Relaxed structures: NaCoO2

In NaCoO2, a fraction x of the Co atoms was replaced by In. Every composition used one cell of 12 atoms with 3 of these sites, and the atoms and the lattice relaxed.

Na3InCo2O6 (C2/m), relaxed in LDA (CP2K):
{"group": "C2/m", "cell": {"a": 5.156, "b": 8.941, "c": 5.462, "beta": 108.5}, "sites": [["Co", "4h", 0, 0.3331, 0.5], ["In", "2c", 0, 0, 0.5], ["Na", "2b", 0, 0.5, 0], ["Na", "4g", 0, 0.1666, 0], ["O", "4i", 0.2038, 0.5, 0.6999], ["O", "8j", 0.2477, 0.1817, 0.6977]]}
